Relaxed structures: NbMoAs2

In NbMoAs2, every As atom was replaced by Si or Ge. Each began in the structure of NbMoAs2, and the atoms and the lattice relaxed within its symmetry.

NbMoAs2 (Imm2), relaxed in r2SCAN (our DFT code):
{"group": "Imm2", "cell": {"a": 3.382, "b": 3.433, "c": 11.603}, "sites": [["As", "2a", 0, 0, 0.9158], ["As", "2b", 0, 0.5, 0.6703], ["Mo", "2b", 0, 0.5, 0.2482], ["Nb", "2a", 0, 0, 0.4997]]}

NbMoAs2 (Imm2), relaxed in PBEsol (our DFT code):
{"group": "Imm2", "cell": {"a": 3.363, "b": 3.417, "c": 11.452}, "sites": [["As", "2a", 0, 0, 0.6702], ["As", "2b", 0, 0.5, 0.9163], ["Mo", "2a", 0, 0, 0.2482], ["Nb", "2b", 0, 0.5, 0.4993]]}

NbMoAs2 (Imm2), relaxed in AM05 (VASP):
{"group": "Imm2", "cell": {"a": 3.36, "b": 3.415, "c": 11.417}, "sites": [["As", "2a", 0, 0, 0.6702], ["As", "2b", 0, 0.5, 0.9165], ["Mo", "2a", 0, 0, 0.2481], ["Nb", "2b", 0, 0.5, 0.4992]]}

NbMoAs2 (Imm2), relaxed in r2SCAN-L (VASP):
{"group": "Imm2", "cell": {"a": 3.397, "b": 3.446, "c": 11.651}, "sites": [["As", "2a", 0, 0, 0.9161], ["As", "2b", 0, 0.5, 0.6701], ["Mo", "2b", 0, 0.5, 0.2481], ["Nb", "2a", 0, 0, 0.4998]]}

NbMoAs2 (Imm2), relaxed in r2SCAN+SOC (our DFT code):
{"group": "Imm2", "cell": {"a": 3.383, "b": 3.434, "c": 11.596}, "sites": [["As", "2a", 0, 0, 0.6703], ["As", "2b", 0, 0.5, 0.9158], ["Mo", "2a", 0, 0, 0.2482], ["Nb", "2b", 0, 0.5, 0.4997]]}

NbMoAs2 (Imm2), relaxed in HSE06 (our DFT code):
{"group": "Imm2", "cell": {"a": 3.361, "b": 3.415, "c": 11.485}, "sites": [["As", "2a", 0, 0, 0.9159], ["As", "2b", 0, 0.5, 0.6707], ["Mo", "2b", 0, 0.5, 0.248], ["Nb", "2a", 0, 0, 0.4993]]}

NbMoSi2 (Imm2), relaxed in PBEsol (our DFT code):
{"group": "Imm2", "cell": {"a": 3.276, "b": 3.43, "c": 11.177}, "sites": [["Mo", "2a", 0, 0, 0.2481], ["Nb", "2b", 0, 0.5, 0.4995], ["Si", "2a", 0, 0, 0.6735], ["Si", "2b", 0, 0.5, 0.9129]]}

NbMoSi2 (Imm2), relaxed in AM05 (VASP):
{"group": "Imm2", "cell": {"a": 3.272, "b": 3.428, "c": 11.13}, "sites": [["Mo", "2b", 0, 0.5, 0.2479], ["Nb", "2a", 0, 0, 0.4993], ["Si", "2a", 0, 0, 0.9132], ["Si", "2b", 0, 0.5, 0.6736]]}

NbMoSi2 (Imm2), relaxed in r2SCAN+SOC (our DFT code):
{"group": "Imm2", "cell": {"a": 3.295, "b": 3.43, "c": 11.326}, "sites": [["Mo", "2a", 0, 0, 0.2489], ["Nb", "2b", 0, 0.5, 0.5001], ["Si", "2a", 0, 0, 0.6737], ["Si", "2b", 0, 0.5, 0.9113]]}

NbMoSi2 (Imm2), relaxed in HSE06 (our DFT code):
{"group": "Imm2", "cell": {"a": 3.277, "b": 3.424, "c": 11.223}, "sites": [["Mo", "2b", 0, 0.5, 0.2488], ["Nb", "2a", 0, 0, 0.4996], ["Si", "2a", 0, 0, 0.9113], ["Si", "2b", 0, 0.5, 0.6743]]}

NbMoGe2 (Imm2), relaxed in PBEsol (our DFT code):
{"group": "Imm2", "cell": {"a": 3.334, "b": 3.503, "c": 11.4}, "sites": [["Ge", "2a", 0, 0, 0.6718], ["Ge", "2b", 0, 0.5, 0.9145], ["Mo", "2a", 0, 0, 0.2478], ["Nb", "2b", 0, 0.5, 0.4999]]}

NbMoGe2 (Imm2), relaxed in AM05 (VASP):
{"group": "Imm2", "cell": {"a": 3.331, "b": 3.501, "c": 11.358}, "sites": [["Ge", "2a", 0, 0, 0.6718], ["Ge", "2b", 0, 0.5, 0.9149], ["Mo", "2a", 0, 0, 0.2476], ["Nb", "2b", 0, 0.5, 0.4997]]}

NbMoGe2 (Imm2), relaxed in r2SCAN-L (VASP):
{"group": "Imm2", "cell": {"a": 3.364, "b": 3.527, "c": 11.594}, "sites": [["Ge", "2a", 0, 0, 0.914], ["Ge", "2b", 0, 0.5, 0.6711], ["Mo", "2b", 0, 0.5, 0.2484], ["Nb", "2a", 0, 0, 0.5005]]}

NbMoGe2 (Imm2), relaxed in r2SCAN+SOC (our DFT code):
{"group": "Imm2", "cell": {"a": 3.356, "b": 3.504, "c": 11.557}, "sites": [["Ge", "2a", 0, 0, 0.9132], ["Ge", "2b", 0, 0.5, 0.6717], ["Mo", "2b", 0, 0.5, 0.2486], ["Nb", "2a", 0, 0, 0.5005]]}

NbMoGe2 (Imm2), relaxed in HSE06 (our DFT code):
{"group": "Imm2", "cell": {"a": 3.339, "b": 3.512, "c": 11.411}, "sites": [["Ge", "2a", 0, 0, 0.9138], ["Ge", "2b", 0, 0.5, 0.6725], ["Mo", "2b", 0, 0.5, 0.248], ["Nb", "2a", 0, 0, 0.4997]]}

NbMoSi2 (Imm2), held on the lattice of NbMoAs2, relaxed in r2SCAN (our DFT code):
{"group": "Imm2", "cell": {"a": 3.382, "b": 3.433, "c": 11.603}, "sites": [["Mo", "2a", 0, 0, 0.2503], ["Nb", "2b", 0, 0.5, 0.4999], ["Si", "2a", 0, 0, 0.674], ["Si", "2b", 0, 0.5, 0.9098]]}

NbMoSi2 (Imm2), held on the lattice of NbMoAs2, relaxed in PBEsol (our DFT code):
{"group": "Imm2", "cell": {"a": 3.363, "b": 3.417, "c": 11.452}, "sites": [["Mo", "2a", 0, 0, 0.2496], ["Nb", "2b", 0, 0.5, 0.4995], ["Si", "2a", 0, 0, 0.6738], ["Si", "2b", 0, 0.5, 0.911]]}

NbMoSi2 (Imm2), held on the lattice of NbMoAs2, relaxed in AM05 (VASP):
{"group": "Imm2", "cell": {"a": 3.36, "b": 3.415, "c": 11.417}, "sites": [["Mo", "2a", 0, 0, 0.2495], ["Nb", "2b", 0, 0.5, 0.4994], ["Si", "2a", 0, 0, 0.6739], ["Si", "2b", 0, 0.5, 0.9112]]}

NbMoSi2 (Imm2), held on the lattice of NbMoAs2, relaxed in r2SCAN+SOC (our DFT code):
{"group": "Imm2", "cell": {"a": 3.383, "b": 3.434, "c": 11.596}, "sites": [["Mo", "2b", 0, 0.5, 0.2503], ["Nb", "2a", 0, 0, 0.4999], ["Si", "2a", 0, 0, 0.9098], ["Si", "2b", 0, 0.5, 0.6741]]}

NbMoSi2 (Imm2), held on the lattice of NbMoAs2, relaxed in HSE06 (our DFT code):
{"group": "Imm2", "cell": {"a": 3.361, "b": 3.416, "c": 11.485}, "sites": [["Mo", "2a", 0, 0, 0.2501], ["Nb", "2b", 0, 0.5, 0.4997], ["Si", "2a", 0, 0, 0.6748], ["Si", "2b", 0, 0.5, 0.9094]]}
